Crystal record: ZrSnH3 (Cmcm)

The starting structure is that of ZrCoH3 (Cmcm), with Co replaced by Sn.

Method
Structure relaxed by PBE in the program Quantum ESPRESSO. Relaxed separately: the machine-learned potential PET-MAD-S 1.6.

Computing times, on virtual CPUs of a shared server
Method | k-points | One run
PBE (Quantum ESPRESSO) | 8×8×5 | 2.1 min on 2 CPUs
TPSS (VASP) | 8×8×5 | not given
PET-MAD-S 1.6 | n/a | under 1 s on 1 CPU
One run is the wall time to compute the 10-atom cell from scratch, at fixed geometry with those k-points, plus any analysis of its bands, orbitals and charges, which differs between methods.

A machine-learned potential finds that this structure, once disturbed, distorts and gains at least 13 meV per atom. The density of states is a broadened average over interpolated bands, and can be 20% or more from the value at the Fermi level itself.

Structure
data_ZrSnH3
_symmetry_space_group_name_H-M 'Cmcm'
_symmetry_Int_Tables_number 63
_cell_length_a 3.758
_cell_length_b 11.176
_cell_length_c 5.705
_cell_angle_alpha 90
_cell_angle_beta 90
_cell_angle_gamma 90
loop_
_atom_site_label
_atom_site_fract_x
_atom_site_fract_y
_atom_site_fract_z
H1 0 0.412 0.25
H2 0 0.6943 0.0767
Zr1 0 0.2319 0.25
Sn1 0 0.0458 0.75

Properties
Formation energy (eV/atom): PBE gives −0.199, PET-MAD-S 1.6 gives −0.224
Volume per atom (Å³): PBE gives 11.98, PET-MAD-S 1.6 gives 12.03
Density of states within 0.4 eV of E_F (states/eV per atom): PBE gives 0.20

It has no band gap in PBE, and the states at the Fermi level are mainly Zr d.

Stability
At 0 K, PET-MAD-S 1.6 finds it unstable, with imaginary vibration at the zone centre (down to 27i cm⁻¹).